Relaxed structures: MgZn3S2Te2

In MgZn3S2Te2, one S atom in 8 (next to 1 Mg and 3 Zn) was replaced by P or Se. All runs used one cell of 32 atoms, in which the atoms and the lattice relaxed.

MgZn3S2Te2 (Pm), relaxed in r2SCAN:
{"group": "Pm", "cell": {"a": 6.676, "b": 4.088, "c": 7.25, "beta": 90.43}, "sites": [["Mg", "1a", 0.47, 0, 0.3664], ["S", "1a", 0.3784, 0, 0.6886], ["S", "1b", 0.8803, 0.5, 0.8219], ["Te", "1a", 0.881, 0, 0.3441], ["Te", "1b", 0.3683, 0.5, 0.1404], ["Zn", "1a", 0.0203, 0, 0.6909], ["Zn", "1b", 0.5234, 0.5, 0.812], ["Zn", "1b", 0.9784, 0.5, 0.1357]]}

MgZn3S2Te2 (Pm), relaxed in HSE06:
{"group": "Pm", "cell": {"a": 6.698, "b": 4.108, "c": 7.277, "beta": 90.39}, "sites": [["Mg", "1a", 0.4701, 0, 0.366], ["S", "1a", 0.379, 0, 0.6876], ["S", "1b", 0.8807, 0.5, 0.8218], ["Te", "1a", 0.8804, 0, 0.344], ["Te", "1b", 0.3686, 0.5, 0.1419], ["Zn", "1a", 0.0203, 0, 0.6904], ["Zn", "1b", 0.5231, 0.5, 0.8122], ["Zn", "1b", 0.9779, 0.5, 0.1361]]}

P substituting for S (next to 1 Mg and 3 Zn) in MgZn3S2Te2 (Pm), 1 in 8, relaxed in r2SCAN:
32
Lattice="-6.6796 0 -7.3406 6.7271 0 -7.3861 6.7034 -7.9983 -0.0228" pbc="T T T"
Te 2.493 -1.992 -13.737
Te -0.811 0 -12.164
Mg 3.198 -3.962 -11.97
S 2.553 -4.003 -9.655
S -4.151 0 -9.652
P 2.558 0 -9.7
Zn 0.172 -3.997 -9.609
Zn 6.876 -4.002 -9.632
Zn 0.253 0 -9.606
Zn 10.222 -6.092 -8.844
Zn 3.522 -5.987 -8.771
Zn 3.519 -1.906 -8.821
S 5.892 -5.987 -8.679
Zn -3.181 -2.011 -8.748
S -0.811 -2.011 -8.657
S 5.931 -2.008 -8.673
Zn -0.137 -6.021 -6.387
Te 2.469 -6.007 -6.374
Zn 6.617 -5.982 -6.444
Te 9.211 -5.946 -6.38
Te 2.507 -2.052 -6.357
Zn -0.086 -2.017 -6.421
Zn 6.567 -1.977 -6.41
Te -0.776 -3.996 -4.8
Te 5.927 -4.002 -4.822
Te -0.721 0 -4.835
Mg 3.114 0 -4.66
Mg 3.174 -4.036 -4.607
Mg -3.472 0 -4.635
S 2.529 -3.995 -2.292
Zn 0.134 0 -2.248
S 5.907 -5.991 -1.31

P substituting for S (next to 1 Mg and 3 Zn) in MgZn3S2Te2 (Pm), 1 in 8, relaxed in PBEsol:
32
Lattice="-6.6151 0 -7.3091 6.6706 0 -7.362 6.6429 -7.9211 -0.0265" pbc="T T T"
Te 2.478 -1.965 -13.701
Te -0.811 0 -12.11
Mg 3.159 -3.917 -11.914
Zn 0.176 -3.956 -9.575
S 2.536 -3.962 -9.597
Zn 6.819 -3.966 -9.601
S -4.11 0 -9.594
Zn 0.24 0 -9.578
P 2.535 0 -9.645
Zn 10.153 -6.022 -8.828
Zn 3.51 -1.899 -8.802
Zn 3.503 -5.932 -8.744
S 5.847 -5.933 -8.657
Zn -3.14 -1.989 -8.718
S -0.796 -1.988 -8.63
S 5.887 -1.99 -8.646
Zn -0.142 -5.967 -6.362
Te 2.45 -5.956 -6.365
Zn 6.563 -5.92 -6.433
Te 9.142 -5.878 -6.385
Zn -0.08 -2.001 -6.406
Te 2.5 -2.043 -6.358
Zn 6.501 -1.954 -6.388
Te -0.759 -3.955 -4.778
Te 5.884 -3.966 -4.805
Te -0.685 0 -4.815
Mg 3.132 -4.004 -4.578
Mg -3.435 0 -4.597
Mg 3.042 0 -4.64
S 2.508 -3.959 -2.261
Zn 0.134 0 -2.234
S 5.86 -5.931 -1.31

P substituting for S (next to 1 Mg and 3 Zn) in MgZn3S2Te2 (Pm), 1 in 8, relaxed in HSE06:
32
Lattice="-6.7034 0 -7.3807 6.7439 0 -7.4199 6.7236 -8.0301 -0.0196" pbc="T T T"
Te 2.496 -1.999 -13.796
Te -0.828 0 -12.227
Mg 3.201 -3.977 -12.028
P 2.567 0 -9.752
Zn 0.169 -4.013 -9.661
S 2.56 -4.021 -9.71
Zn 6.892 -4.017 -9.681
S -4.164 0 -9.711
Zn 0.248 0 -9.662
Zn 10.25 -6.112 -8.88
Zn 3.526 -1.918 -8.86
Zn 3.528 -6.012 -8.812
Zn -3.195 -2.019 -8.792
S 5.909 -6.01 -8.72
S -0.814 -2.02 -8.701
S 5.951 -2.015 -8.714
Zn 6.631 -6.005 -6.473
Zn -0.093 -2.025 -6.454
Zn -0.142 -6.045 -6.42
Te 2.476 -6.031 -6.396
Te 9.236 -5.967 -6.396
Te 2.512 -2.063 -6.376
Zn 6.581 -1.985 -6.439
Te -0.73 0 -4.86
Te -0.787 -4.012 -4.824
Te 5.937 -4.018 -4.844
Mg -3.488 0 -4.655
Mg 3.117 0 -4.683
Mg 3.181 -4.053 -4.628
S 2.54 -4.009 -2.31
Zn 0.134 0 -2.264
S 5.931 -6.015 -1.314

Se substituting for S (next to 1 Mg and 3 Zn) in MgZn3S2Te2 (Pm), 1 in 8, relaxed in r2SCAN:
32
Lattice="-6.6792 0 -7.2409 6.7288 0 -7.2876 6.704 -8.2042 -0.0233" pbc="T T T"
Te 2.508 -2.063 -13.525
Te -0.788 0 -12.044
Mg 3.203 -4.091 -11.87
Zn 0.171 -4.096 -9.509
S 2.566 -4.116 -9.536
Zn 6.875 -4.108 -9.532
S -4.142 0 -9.516
Zn 0.079 0 -9.517
Se 2.57 0 -9.535
Zn 3.52 -6.156 -8.646
S 5.906 -6.144 -8.575
Zn 10.277 -6.079 -8.633
S -0.798 -2.06 -8.551
Zn 3.573 -2.125 -8.61
S 5.949 -2.065 -8.569
Zn -3.183 -2.049 -8.623
Zn -0.122 -6.151 -6.265
Te 2.483 -6.141 -6.26
Zn 6.59 -6.143 -6.31
Te 9.195 -6.133 -6.263
Zn -0.114 -2.061 -6.287
Zn 6.582 -2.053 -6.288
Te 2.491 -2.071 -6.239
Te -0.779 -4.098 -4.758
Te 5.925 -4.106 -4.781
Te -0.742 0 -4.775
Mg -3.48 0 -4.675
Mg 3.178 -4.113 -4.606
Mg 3.144 0 -4.625
S 2.541 -4.088 -2.272
Zn 0.139 0 -2.24
S 5.924 -6.139 -1.304

Se substituting for S (next to 1 Mg and 3 Zn) in MgZn3S2Te2 (Pm), 1 in 8, relaxed in PBEsol:
32
Lattice="-6.6146 0 -7.2093 6.6694 0 -7.261 6.642 -8.1364 -0.0258" pbc="T T T"
Te 2.492 -2.047 -13.487
Te -0.778 0 -11.992
Mg 3.159 -4.056 -11.813
Zn 0.174 -4.061 -9.468
S 2.546 -4.084 -9.479
Zn 6.816 -4.075 -9.494
S -4.1 0 -9.454
Zn 0.08 0 -9.48
Se 2.551 0 -9.478
Zn 3.5 -6.106 -8.622
Zn 10.197 -6.025 -8.612
Zn 3.556 -2.112 -8.586
Zn -3.142 -2.03 -8.596
S 5.861 -6.093 -8.548
S -0.781 -2.043 -8.523
S 5.906 -2.048 -8.541
Te 2.464 -6.089 -6.252
Zn 6.525 -6.091 -6.294
Te 9.116 -6.08 -6.259
Zn -0.117 -2.045 -6.268
Zn 6.516 -2.035 -6.269
Zn -0.126 -6.101 -6.243
Te 2.474 -2.056 -6.233
Te 5.878 -4.072 -4.761
Te -0.72 0 -4.752
Te -0.764 -4.064 -4.735
Mg 3.131 -4.081 -4.578
Mg -3.459 0 -4.645
Mg 3.087 0 -4.598
S 2.519 -4.052 -2.243
Zn 0.139 0 -2.225
S 5.878 -6.089 -1.306

Se substituting for S (next to 1 Mg and 3 Zn) in MgZn3S2Te2 (Pm), 1 in 8, relaxed in HSE06:
32
Lattice="-6.7035 0 -7.27 6.7474 0 -7.3114 6.7255 -8.2456 -0.0207" pbc="T T T"
Te 2.513 -2.074 -13.563
Te -0.8 0 -12.088
Mg 3.209 -4.112 -11.914
S 2.575 -4.137 -9.576
Zn 6.893 -4.128 -9.569
S -4.156 0 -9.559
Zn 0.077 0 -9.556
Se 2.578 0 -9.573
Zn 0.168 -4.117 -9.548
Zn 3.527 -6.187 -8.674
Zn 10.305 -6.111 -8.658
Zn -3.199 -2.059 -8.654
S 5.925 -6.176 -8.605
S -0.8 -2.07 -8.584
Zn 3.579 -2.135 -8.637
S 5.968 -2.075 -8.598
Zn -0.128 -6.182 -6.285
Te 2.491 -6.171 -6.272
Zn 6.605 -6.175 -6.328
Te 9.224 -6.164 -6.27
Zn -0.12 -2.071 -6.307
Zn 6.597 -2.063 -6.306
Te 2.499 -2.082 -6.249
Te -0.788 -4.119 -4.777
Te 5.937 -4.127 -4.798
Te -0.752 0 -4.794
Mg -3.495 0 -4.696
Mg 3.187 -4.134 -4.623
Mg 3.152 0 -4.643
S 2.553 -4.108 -2.285
Zn 0.138 0 -2.253
S 5.946 -6.17 -1.307
